Relaxed structures: SnGeSi2O8

Hydrostatic pressure was applied to SnGeSi2O8. The atoms and the lattice relaxed at each pressure.

SnGeSi2O8 (Pm), at 2.5 GPa, relaxed in PBE (Quantum ESPRESSO):
{"group": "Pm", "cell": {"a": 4.388, "b": 2.882, "c": 8.95, "beta": 90.09}, "sites": [["Ge", "1b", 0.5002, 0.5, 0.2308], ["O", "1a", 0.3009, 0, 0.8567], ["O", "1a", 0.3086, 0, 0.3269], ["O", "1a", 0.6804, 0, 0.6799], ["O", "1a", 0.7089, 0, 0.1358], ["O", "1b", 0.1808, 0.5, 0.0826], ["O", "1b", 0.2304, 0.5, 0.6181], ["O", "1b", 0.7829, 0.5, 0.3965], ["O", "1b", 0.8035, 0.5, 0.904], ["Si", "1a", 0.9997, 0, 0.9932], ["Si", "1b", 0.5013, 0.5, 0.7678], ["Sn", "1a", 0.0025, 0, 0.5078]]}

SnGeSi2O8 (Pm), at 5 GPa, relaxed in PBE (Quantum ESPRESSO):
{"group": "Pm", "cell": {"a": 4.368, "b": 2.875, "c": 8.918, "beta": 90.07}, "sites": [["Ge", "1b", 0.5001, 0.5, 0.2308], ["O", "1a", 0.3007, 0, 0.8566], ["O", "1a", 0.307, 0, 0.3267], ["O", "1a", 0.6817, 0, 0.68], ["O", "1a", 0.7095, 0, 0.136], ["O", "1b", 0.1816, 0.5, 0.0826], ["O", "1b", 0.2314, 0.5, 0.6179], ["O", "1b", 0.7811, 0.5, 0.3967], ["O", "1b", 0.8032, 0.5, 0.9041], ["Si", "1a", 0.9998, 0, 0.9933], ["Si", "1b", 0.5015, 0.5, 0.7677], ["Sn", "1a", 0.0026, 0, 0.5076]]}

SnGeSi2O8 (Pm), at 7.5 GPa, relaxed in PBE (Quantum ESPRESSO):
{"group": "Pm", "cell": {"a": 4.348, "b": 2.869, "c": 8.889, "beta": 90.06}, "sites": [["Ge", "1b", 0.5, 0.5, 0.2309], ["O", "1a", 0.3004, 0, 0.8564], ["O", "1a", 0.3052, 0, 0.3264], ["O", "1a", 0.6829, 0, 0.6801], ["O", "1a", 0.7101, 0, 0.1362], ["O", "1b", 0.1825, 0.5, 0.0826], ["O", "1b", 0.2325, 0.5, 0.6177], ["O", "1b", 0.7792, 0.5, 0.3969], ["O", "1b", 0.8029, 0.5, 0.9043], ["Si", "1a", 0.9999, 0, 0.9933], ["Si", "1b", 0.5017, 0.5, 0.7677], ["Sn", "1a", 0.0026, 0, 0.5075]]}
